Relaxed structures: MgZnO2

Hydrostatic pressure was applied to MgZnO2. The atoms and the lattice relaxed at each pressure.

MgZnO2 (P-4m2), relaxed in r2SCAN (VASP):
{"group": "P-4m2", "cell": {"a": 3.239, "c": 4.503}, "sites": [["Mg", "1a", 0, 0, 0], ["O", "2g", 0, 0.5, 0.2458], ["Zn", "1c", 0.5, 0.5, 0.5]]}

MgZnO2 (P-4m2), at 1.5 GPa, relaxed in r2SCAN (VASP):
{"group": "P-4m2", "cell": {"a": 3.228, "c": 4.485}, "sites": [["Mg", "1a", 0, 0, 0], ["O", "2g", 0, 0.5, 0.2457], ["Zn", "1c", 0.5, 0.5, 0.5]]}

MgZnO2 (P-4m2), at 1.5 GPa, relaxed in PBEsol (VASP):
{"group": "P-4m2", "cell": {"a": 3.242, "c": 4.459}, "sites": [["Mg", "1a", 0, 0, 0], ["O", "2g", 0, 0.5, 0.2471], ["Zn", "1c", 0.5, 0.5, 0.5]]}

MgZnO2 (P-4m2), at 3 GPa, relaxed in r2SCAN (VASP):
{"group": "P-4m2", "cell": {"a": 3.218, "c": 4.468}, "sites": [["Mg", "1a", 0, 0, 0], ["O", "2g", 0, 0.5, 0.2456], ["Zn", "1c", 0.5, 0.5, 0.5]]}

MgZnO2 (P-4m2), at 3 GPa, relaxed in PBEsol (VASP):
{"group": "P-4m2", "cell": {"a": 3.233, "c": 4.437}, "sites": [["Mg", "1a", 0, 0, 0], ["O", "2g", 0, 0.5, 0.2469], ["Zn", "1c", 0.5, 0.5, 0.5]]}

MgZnO2 (P-4m2), at 4.5 GPa, relaxed in r2SCAN (VASP):
{"group": "P-4m2", "cell": {"a": 3.209, "c": 4.451}, "sites": [["Mg", "1a", 0, 0, 0], ["O", "2g", 0, 0.5, 0.2455], ["Zn", "1c", 0.5, 0.5, 0.5]]}

MgZnO2 (P-4m2), at 4.5 GPa, relaxed in PBEsol (VASP):
{"group": "P-4m2", "cell": {"a": 3.224, "c": 4.415}, "sites": [["Mg", "1a", 0, 0, 0], ["O", "2g", 0, 0.5, 0.2468], ["Zn", "1c", 0.5, 0.5, 0.5]]}
